Relaxed structures: MnMoO4

In MnMoO4, one Mn atom in 4 was replaced by Fe, Ga or In. All runs used one cell of 24 atoms, in which the atoms and the lattice relaxed.

MnMoO4 (P2/c), spin-polarized, not the ground state, relaxed in PBEsol (Quantum ESPRESSO):
{"group": "P2/c", "cell": {"a": 4.674, "b": 5.663, "c": 4.929, "beta": 90.76}, "sites": [["Mn", "2e", 0, 0.1765, 0.75], ["Mo", "2f", 0.5, 0.319, 0.25], ["O", "4g", 0.2397, 0.1218, 0.0965], ["O", "4g", 0.2807, 0.392, 0.5631]]}

Fe substituting for Mn in MnMoO4 (P2/c), 1 in 4, spin-polarized, not the ground state, relaxed in PBEsol (Quantum ESPRESSO):
24
Lattice="-4.6044 0 -4.9301 4.695 0 -4.9215 4.6497 -5.6477 0.0043" pbc="T T T"
Mo 2.413 -3.84 -8.627
Mn 0.079 -0.978 -8.62
O 3.615 -4.951 -7.85
O 3.446 -2.186 -7.717
O 1.379 -3.426 -7.071
O 1.174 -0.679 -6.902
Mo 2.381 -1.807 -6.155
Mn 4.702 -4.674 -6.13
O -1.06 -0.711 -5.374
O 3.589 -0.679 -5.408
O -1.255 -3.448 -5.257
O 3.384 -3.426 -5.239
O 1.317 -2.186 -4.593
O 5.994 -2.214 -4.596
O 1.148 -4.951 -4.46
O 5.798 -4.97 -4.422
Mo 2.35 -3.84 -3.683
Fe 0.034 -0.986 -3.694
O 3.569 -4.97 -2.958
O 3.373 -2.214 -2.784
O 1.323 -3.448 -2.132
O 1.128 -0.711 -2.015
Mn 4.665 -4.674 -1.251
Mo 2.336 -1.804 -1.229

Ga substituting for Mn in MnMoO4 (P2/c), 1 in 4, spin-polarized, not the ground state, relaxed in PBEsol (Quantum ESPRESSO):
24
Lattice="-4.5676 0 -4.9352 4.6768 0 -4.9456 4.6222 -5.6148 -0.0052" pbc="T T T"
Mo 2.42 -3.811 -8.658
Mn 0.096 -0.968 -8.646
O 3.61 -4.935 -7.888
O 3.448 -2.158 -7.778
O 1.4 -3.401 -7.091
O 1.165 -0.678 -6.929
Mn 4.673 -4.651 -6.152
Mo 2.379 -1.79 -6.178
O -1.029 -0.688 -5.37
O 3.593 -0.678 -5.427
O -1.227 -3.421 -5.271
O 3.359 -3.401 -5.265
O 1.311 -2.158 -4.578
O 5.948 -2.206 -4.64
O 1.149 -4.935 -4.468
O 5.755 -4.968 -4.445
Mo 2.339 -3.811 -3.698
Ga 0.041 -0.963 -3.705
O 3.571 -4.968 -2.976
O 3.378 -2.206 -2.781
O 1.308 -3.421 -2.14
O 1.111 -0.688 -2.041
Mn 4.653 -4.651 -1.269
Mo 2.325 -1.822 -1.238

In substituting for Mn in MnMoO4 (P2/c), 1 in 4, spin-polarized, not the ground state, relaxed in PBEsol (Quantum ESPRESSO):
24
Lattice="-4.6428 0 -4.9497 4.7977 0 -5.0011 4.7203 -5.6844 -0.0257" pbc="T T T"
Mo 2.494 -3.867 -8.727
Mn 0.136 -1.026 -8.707
O 3.711 -4.994 -8.008
O 3.506 -2.28 -7.773
O 1.464 -3.471 -7.172
O 1.239 -0.726 -6.981
Mn 4.794 -4.655 -6.283
Mo 2.457 -1.825 -6.232
O 3.675 -0.726 -5.484
O -1.057 -0.648 -5.515
O 3.45 -3.471 -5.292
O -1.232 -3.423 -5.267
O 1.408 -2.28 -4.691
O 6.143 -2.224 -4.691
O 5.919 -4.971 -4.579
O 1.202 -4.994 -4.456
Mo 2.419 -3.867 -3.738
In 0.058 -0.995 -3.732
O 3.638 -4.971 -2.936
O 3.414 -2.224 -2.823
O 1.348 -3.423 -2.196
O 1.173 -0.648 -1.948
Mo 2.379 -1.847 -1.257
Mn 4.763 -4.655 -1.232
